Ti2SeTe3 (P21/m)

This crystal was derived from Mo2SeTe3 (P21/m; itself made from MoTe2 by substitution) by replacing Mo by Ti.

Method
r2SCAN+D3(BJ): meta-GGA DFT (VASP), gave the structure
rev-vdW-DF2: plane-wave DFT (VASP), relaxed for itself

Computing times, on virtual CPUs of a shared Intel Xeon server
Method | k-points | One run
r2SCAN+D3(BJ) (VASP) | 5×9×2 | not given
r2SCAN+D3(BJ) (GPAW) | 5×9×2 | 5.3 min on 8 CPUs
rev-vdW-DF2 (VASP) | 5×9×2 | not given
r2SCAN (VASP) | 5×9×2 | not given
One run is the wall time to compute the 12-atom cell from scratch, at fixed geometry with those k-points, plus any analysis of its bands, orbitals and charges, which differs between methods.

The density of states is a broadened average over interpolated bands, and can be 20% or more from the value at the Fermi level itself.

Properties
Formation energy (eV/atom): r2SCAN+D3(BJ) gives −0.938, rev-vdW-DF2 gives −0.814
Volume per atom (Å³): r2SCAN+D3(BJ) gives 26.33, rev-vdW-DF2 gives 25.77
Density of states within 0.4 eV of E_F (states/eV per atom): r2SCAN+D3(BJ) gives 0.42, rev-vdW-DF2 gives 0.53

It has no band gap in r2SCAN+D3(BJ), and the states at the Fermi level are mainly Ti d.

Structure
data_Ti2SeTe3
_symmetry_space_group_name_H-M 'P21/m'
_symmetry_Int_Tables_number 11
_cell_length_a 6.441
_cell_length_b 3.698
_cell_length_c 13.441
_cell_angle_alpha 90
_cell_angle_beta 99.29
_cell_angle_gamma 90
loop_
_atom_site_label
_atom_site_fract_x
_atom_site_fract_y
_atom_site_fract_z
Se1 0.1232 0.75 0.1119
Ti1 0.2349 0.25 0.0018
Ti2 0.2491 0.75 0.5004
Te1 0.6237 0.25 0.1273
Te2 0.4621 0.25 0.6301
Te3 0.0391 0.25 0.3687